Relaxed structures: ScCu5

The amount of Pd in ScCu5 was varied, by putting it in place of one Cu atom (6-fold site) in cells of 36, 18 and 12 atoms. In each cell the atoms and the lattice relaxed.

ScCu5 (P6/mmm), relaxed in LDA (VASP):
{"group": "P6/mmm", "cell": {"a": 4.753, "c": 4.003}, "sites": [["Cu", "2c", "1/3", "2/3", 0], ["Cu", "3g", 0, 0.5, 0.5], ["Sc", "1a", 0, 0, 0]]}

ScCu5 (P6/mmm), relaxed in r2SCAN+D3(BJ)-ATM (our DFT code):
{"group": "P6/mmm", "cell": {"a": 4.812, "c": 4.037}, "sites": [["Cu", "2c", "1/3", "2/3", 0], ["Cu", "3g", 0, 0.5, 0.5], ["Sc", "1a", 0, 0, 0]]}

ScCu5 (P6/mmm), relaxed in HSEsol (our DFT code):
{"group": "P6/mmm", "cell": {"a": 4.839, "c": 4.053}, "sites": [["Cu", "2c", "1/3", "2/3", 0], ["Cu", "3g", 0, 0.5, 0.5], ["Sc", "1a", 0, 0, 0]]}

Pd substituting for Cu (6-fold site) in ScCu5 (P6/mmm), 3.33% Pd, relaxed in r2SCAN (our DFT code):
{"group": "P-62m", "cell": {"a": 8.381, "c": 8.156}, "sites": [["Cu", "1b", 0, 0, 0.5], ["Cu", "2c", "1/3", "2/3", 0], ["Cu", "2d", "1/3", "2/3", 0.5], ["Cu", "3f", 0, 0.3355, 0], ["Cu", "3g", 0, 0.3379, 0.5], ["Cu", "6i", 0, 0.169, 0.2567], ["Cu", "12l", 0.1661, 0.5016, 0.2496], ["Pd", "1a", 0, 0, 0], ["Sc", "3f", 0, 0.6667, 0], ["Sc", "3g", 0, 0.6685, 0.5]]}

Pd substituting for Cu (6-fold site) in ScCu5 (P6/mmm), 3.33% Pd, relaxed in PBEsol (our DFT code):
{"group": "P-62m", "cell": {"a": 8.337, "c": 8.124}, "sites": [["Cu", "1b", 0, 0, 0.5], ["Cu", "2c", "1/3", "2/3", 0], ["Cu", "2d", "1/3", "2/3", 0.5], ["Cu", "3f", 0, 0.3351, 0], ["Cu", "3g", 0, 0.338, 0.5], ["Cu", "6i", 0, 0.1689, 0.2565], ["Cu", "12l", 0.1661, 0.5016, 0.2496], ["Pd", "1a", 0, 0, 0], ["Sc", "3f", 0, 0.6669, 0], ["Sc", "3g", 0, 0.6687, 0.5]]}

Pd substituting for Cu (6-fold site) in ScCu5 (P6/mmm), 3.33% Pd, relaxed in r2SCAN+D3(BJ)-ATM (our DFT code):
{"group": "P-62m", "cell": {"a": 8.337, "c": 8.141}, "sites": [["Cu", "1b", 0, 0, 0.5], ["Cu", "2c", "1/3", "2/3", 0], ["Cu", "2d", "1/3", "2/3", 0.5], ["Cu", "3f", 0, 0.3355, 0], ["Cu", "3g", 0, 0.3379, 0.5], ["Cu", "6i", 0, 0.1689, 0.2567], ["Cu", "12l", 0.1661, 0.5015, 0.2496], ["Pd", "1a", 0, 0, 0], ["Sc", "3f", 0, 0.6664, 0], ["Sc", "3g", 0, 0.6685, 0.5]]}

Pd substituting for Cu (6-fold site) in ScCu5 (P6/mmm), 3.33% Pd, relaxed in HSE06 (our DFT code):
{"group": "P-62m", "cell": {"a": 8.482, "c": 8.277}, "sites": [["Cu", "1b", 0, 0, 0.5], ["Cu", "2c", "1/3", "2/3", 0], ["Cu", "2d", "1/3", "2/3", 0.5], ["Cu", "3f", 0, 0.3366, 0], ["Cu", "3g", 0, 0.3369, 0.5], ["Cu", "6i", 0, 0.1688, 0.2559], ["Cu", "12l", 0.1659, 0.5018, 0.2498], ["Pd", "1a", 0, 0, 0], ["Sc", "3f", 0, 0.6696, 0], ["Sc", "3g", 0, 0.6683, 0.5]]}

Pd substituting for Cu (6-fold site) in ScCu5 (P6/mmm), 3.33% Pd, relaxed in HSEsol (our DFT code):
{"group": "P-62m", "cell": {"a": 8.373, "c": 8.174}, "sites": [["Cu", "1b", 0, 0, 0.5], ["Cu", "2c", "1/3", "2/3", 0], ["Cu", "2d", "1/3", "2/3", 0.5], ["Cu", "3f", 0, 0.3363, 0], ["Cu", "3g", 0, 0.3371, 0.5], ["Cu", "6i", 0, 0.1689, 0.2561], ["Cu", "12l", 0.1659, 0.5017, 0.2497], ["Pd", "1a", 0, 0, 0], ["Sc", "3f", 0, 0.6689, 0], ["Sc", "3g", 0, 0.6683, 0.5]]}

Pd substituting for Cu (6-fold site) in ScCu5 (P6/mmm), 6.67% Pd, relaxed in r2SCAN (our DFT code):
{"group": "R32", "cell": {"a": 8.381, "c": 12.324}, "sites": [["Cu", "6c", 0, 0, 0.1647], ["Cu", "9d", 0, 0.1668, 0], ["Cu", "9e", 0, 0.3336, 0.5], ["Cu", "18f", 0.0001, 0.1678, 0.6715], ["Pd", "3b", 0, 0, 0.5], ["Sc", "9e", 0, 0.666, 0.5]]}

Pd substituting for Cu (6-fold site) in ScCu5 (P6/mmm), 6.67% Pd, relaxed in PBEsol (our DFT code):
{"group": "R32", "cell": {"a": 8.337, "c": 12.274}, "sites": [["Cu", "6c", 0, 0, 0.1648], ["Cu", "9d", 0, 0.1667, 0], ["Cu", "9e", 0, 0.3332, 0.5], ["Cu", "18f", 0.0002, 0.1678, 0.6714], ["Pd", "3b", 0, 0, 0.5], ["Sc", "9e", 0, 0.6662, 0.5]]}

Pd substituting for Cu (6-fold site) in ScCu5 (P6/mmm), 6.67% Pd, relaxed in r2SCAN+D3(BJ)-ATM (our DFT code):
{"group": "R32", "cell": {"a": 8.344, "c": 12.285}, "sites": [["Cu", "6c", 0, 0, 0.1646], ["Cu", "9d", 0, 0.1668, 0], ["Cu", "9e", 0, 0.3334, 0.5], ["Cu", "18f", 0, 0.1678, 0.6716], ["Pd", "3b", 0, 0, 0.5], ["Sc", "9e", 0, 0.6659, 0.5]]}

Pd substituting for Cu (6-fold site) in ScCu5 (P6/mmm), 6.67% Pd, relaxed in HSE06 (our DFT code):
{"group": "R32", "cell": {"a": 8.482, "c": 12.489}, "sites": [["Cu", "6c", 0, 0, 0.1652], ["Cu", "9d", 0, 0.1666, 0], ["Cu", "9e", 0, 0.3353, 0.5], ["Cu", "18f", 0.0001, 0.1678, 0.6708], ["Pd", "3b", 0, 0, 0.5], ["Sc", "9e", 0, 0.6689, 0.5]]}

Pd substituting for Cu (6-fold site) in ScCu5 (P6/mmm), 6.67% Pd, relaxed in HSEsol (our DFT code):
{"group": "R32", "cell": {"a": 8.374, "c": 12.336}, "sites": [["Cu", "6c", 0, 0, 0.165], ["Cu", "9d", 0, 0.1667, 0], ["Cu", "9e", 0, 0.3349, 0.5], ["Cu", "18f", 0.0001, 0.1678, 0.671], ["Pd", "3b", 0, 0, 0.5], ["Sc", "9e", 0, 0.6682, 0.5]]}

Pd substituting for Cu (6-fold site) in ScCu5 (P6/mmm), 10% Pd, relaxed in r2SCAN (our DFT code):
12
Lattice="4.8379 0 0 -2.4189 4.1897 0 0 0 8.2887" pbc="T T T"
Sc 0 0 0
Cu 2.419 1.397 0
Pd 0 2.793 0
Cu 2.419 0.01 2.12
Cu 1.218 2.09 2.12
Cu 3.62 2.09 2.12
Sc 0 0 4.144
Cu 2.419 1.397 4.144
Cu 0 2.793 4.144
Cu 2.419 0.01 6.168
Cu 1.218 2.09 6.168
Cu 3.62 2.09 6.168

Pd substituting for Cu (6-fold site) in ScCu5 (P6/mmm), 10% Pd, relaxed in PBEsol (our DFT code):
12
Lattice="4.8121 0 0 -2.4061 4.1674 0 0 0 8.253" pbc="T T T"
Sc 0 0 0
Cu 2.406 1.389 0
Pd 0 2.778 0
Cu 2.406 0.009 2.11
Cu 1.211 2.079 2.11
Cu 3.601 2.079 2.11
Sc 0 0 4.127
Cu 2.406 1.389 4.127
Cu 0 2.778 4.127
Cu 2.406 0.009 6.143
Cu 1.211 2.079 6.143
Cu 3.601 2.079 6.143

Pd substituting for Cu (6-fold site) in ScCu5 (P6/mmm), 10% Pd, relaxed in LDA (VASP):
12
Lattice="4.7591 0 0 -2.3795 4.1215 0 0 0 8.1801" pbc="T T T"
Sc 0 0 0
Cu 2.38 1.374 0
Pd 0 2.748 0
Cu 2.38 0.009 2.092
Cu 1.198 2.056 2.092
Cu 3.562 2.056 2.092
Sc 0 0 4.09
Cu 2.38 1.374 4.09
Cu 0 2.748 4.09
Cu 2.38 0.009 6.088
Cu 1.198 2.056 6.088
Cu 3.562 2.056 6.088

Pd substituting for Cu (6-fold site) in ScCu5 (P6/mmm), 10% Pd, relaxed in r2SCAN+D3(BJ)-ATM (our DFT code):
12
Lattice="4.8175 0 0 -2.4087 4.1721 0 0 0 8.2606" pbc="T T T"
Sc 0 0 0
Cu 2.409 1.391 0
Pd 0 2.781 0
Cu 2.409 0.009 2.113
Cu 1.213 2.081 2.113
Cu 3.605 2.081 2.113
Sc 0 0 4.13
Cu 2.409 1.391 4.13
Cu 0 2.781 4.13
Cu 2.409 0.009 6.147
Cu 1.213 2.081 6.147
Cu 3.605 2.081 6.147

Pd substituting for Cu (6-fold site) in ScCu5 (P6/mmm), 10% Pd, relaxed in HSE06 (our DFT code):
12
Lattice="4.8845 0 0 -2.4423 4.2301 0 0 0 8.4223" pbc="T T T"
Sc 0 0 0
Cu 2.442 1.41 0
Pd 0 2.82 0
Cu 2.442 0.008 2.151
Cu 1.228 2.111 2.151
Cu 3.656 2.111 2.151
Sc 0 0 4.211
Cu 2.442 1.41 4.211
Cu 0 2.82 4.211
Cu 2.442 0.008 6.272
Cu 1.228 2.111 6.272
Cu 3.656 2.111 6.272

Pd substituting for Cu (6-fold site) in ScCu5 (P6/mmm), 10% Pd, relaxed in HSEsol (our DFT code):
12
Lattice="4.822 0 0 -2.411 4.176 0 0 0 8.3232" pbc="T T T"
Sc 0 0 0
Cu 2.411 1.392 0
Pd 0 2.784 0
Cu 2.411 0.008 2.126
Cu 1.213 2.084 2.126
Cu 3.609 2.084 2.126
Sc 0 0 4.162
Cu 2.411 1.392 4.162
Cu 0 2.784 4.162
Cu 2.411 0.008 6.197
Cu 1.213 2.084 6.197
Cu 3.609 2.084 6.197
